Relaxed structures: SnGe3Se4

A uniaxial stress strained SnGe3Se4 along [010]. Positive strain is tensile. Indices refer to the conventional cell of the ordered crystal (Pm). The atoms and the rest of the lattice relaxed, so that the only stress is the imposed one.

SnGe3Se4 (Pm), -1.5% uniaxial strain along [010], relaxed in rev-vdW-DF2 (VASP):
{"group": "Pm", "cell": {"a": 4.48, "b": 3.904, "c": 11.191, "beta": 90.35}, "sites": [["Ge", "1a", 0.6244, 0, 0.378], ["Ge", "1b", 0.1185, 0.5, 0.1292], ["Ge", "1b", 0.3788, 0.5, 0.6194], ["Se", "1a", 0.5013, 0, 0.1488], ["Se", "1a", 0.994, 0, 0.6375], ["Se", "1b", 0.0064, 0.5, 0.354], ["Se", "1b", 0.4729, 0.5, 0.8473], ["Sn", "1a", 0.9038, 0, 0.8858]]}

SnGe3Se4 (Pm), -0.75% uniaxial strain along [010], relaxed in rev-vdW-DF2 (VASP):
{"group": "Pm", "cell": {"a": 4.447, "b": 3.934, "c": 11.204, "beta": 90.38}, "sites": [["Ge", "1a", 0.6212, 0, 0.3771], ["Ge", "1b", 0.1153, 0.5, 0.1299], ["Ge", "1b", 0.3817, 0.5, 0.6201], ["Se", "1a", 0.5002, 0, 0.1484], ["Se", "1a", 0.9948, 0, 0.6373], ["Se", "1b", 0.0053, 0.5, 0.3543], ["Se", "1b", 0.4739, 0.5, 0.8476], ["Sn", "1a", 0.9075, 0, 0.8852]]}

SnGe3Se4 (Pm), +0.75% uniaxial strain along [010], relaxed in rev-vdW-DF2 (VASP):
{"group": "Pm", "cell": {"a": 4.388, "b": 3.993, "c": 11.222, "beta": 90.45}, "sites": [["Ge", "1a", 0.6176, 0, 0.3755], ["Ge", "1b", 0.1118, 0.5, 0.131], ["Ge", "1b", 0.3845, 0.5, 0.6217], ["Se", "1a", 0.4998, 0, 0.1476], ["Se", "1a", 0.994, 0, 0.6368], ["Se", "1b", 0.0051, 0.5, 0.3549], ["Se", "1b", 0.4745, 0.5, 0.8485], ["Sn", "1a", 0.9128, 0, 0.884]]}

SnGe3Se4 (Pm), +1.5% uniaxial strain along [010], relaxed in rev-vdW-DF2 (VASP):
{"group": "Pm", "cell": {"a": 4.358, "b": 4.023, "c": 11.228, "beta": 90.5}, "sites": [["Ge", "1a", 0.6163, 0, 0.375], ["Ge", "1b", 0.1101, 0.5, 0.1314], ["Ge", "1b", 0.3856, 0.5, 0.6224], ["Se", "1a", 0.4997, 0, 0.1472], ["Se", "1a", 0.9932, 0, 0.6364], ["Se", "1b", 0.0053, 0.5, 0.3552], ["Se", "1b", 0.4744, 0.5, 0.849], ["Sn", "1a", 0.9154, 0, 0.8834]]}

SnGe3Se4 (Pm), +1.5% uniaxial strain along [010], other dimensions held, relaxed in rev-vdW-DF2 (VASP):
{"group": "Pm", "cell": {"a": 4.416, "b": 4.023, "c": 11.212, "beta": 90.41}, "sites": [["Ge", "1a", 0.6187, 0, 0.3753], ["Ge", "1b", 0.1134, 0.5, 0.1309], ["Ge", "1b", 0.3842, 0.5, 0.6223], ["Se", "1a", 0.4974, 0, 0.1478], ["Se", "1a", 0.9974, 0, 0.6367], ["Se", "1b", 0.0024, 0.5, 0.3546], ["Se", "1b", 0.4761, 0.5, 0.8491], ["Sn", "1a", 0.9103, 0, 0.8834]]}
